Computed properties of ZrPtAu7 (Imm2)

This crystal was derived from TiPt8 (I4/mmm) by replacing 87.5% of the Pt by Au in an ordered pattern, then replacing Ti by Zr.

The DFT code relaxed the cell in r2SCAN, with the DFT code's soft PAW datasets, plane waves to 500 eV, Gaussian smearing of 0.1 eV. A copy was also relaxed with the hybrid HSE06, PBEsol and the machine-learned potential SevenNet-0.

Computing times, on virtual CPUs of a shared AMD EPYC server
Method | k-points | One run
r2SCAN | 8×8×8 | 4.4 min on 1 CPU
PBEsol | 8×8×8 | 2.9 min on 1 CPU
HSE06 | 8×8×8 | 2.2 min on 16 CPUs
SevenNet-0 | n/a | under 1 s on 1 CPU
One run is the wall time to compute the 9-atom cell from scratch, at fixed geometry with those k-points, plus any analysis of its bands, orbitals and charges, which differs between methods.

HSE06 tends to make a metal's bands too wide and its moments too large, so a GGA is often nearer to measurement. The density of states is a broadened average over interpolated bands, and can be 20% or more from the value at the Fermi level itself.

The crystal is orthorhombic (Imm2). Its primitive cell in POSCAR format:
ZrPtAu7
1.0
-4.3234 4.4036 2.0933
4.3234 -4.4036 2.0933
4.3234 4.4036 -2.0933
Zr Au Pt
1 7 1
Direct
0.9891 0 0.9891
0.3334 0.3302 0.6636
0.6596 0.6639 0.3235
0.3334 0.6698 0.0032
0.6596 0.3361 0.9956
0.0039 0.3355 0.3394
0.0039 0.6645 0.6684
0.3323 0 0.3323
0.6847 0 0.6847

Property | r2SCAN | HSE06 | PBEsol | SevenNet-0
Formation energy (eV/atom) | −0.220 | −0.214 | −0.219 | −0.272
Volume per atom (Å³) | 17.71 | 17.67 | 17.18 | 18.12
Bulk modulus (GPa) | 151 | n/a | 174 | 135
Density of states at E_F (states/eV per atom) | 0.50 | 0.34 | 0.55 | n/a
Shear modulus (GPa) | 18 | n/a | 22 | 12
Debye temperature from elasticity (K) | 133 | n/a | 147 | 108
Highest phonon at Γ (cm⁻¹) | n/a | n/a | 182 | 156

It has no band gap in r2SCAN. It has none in HSE06 either.

At 0 K, PBEsol finds no imaginary vibration at the zone centre.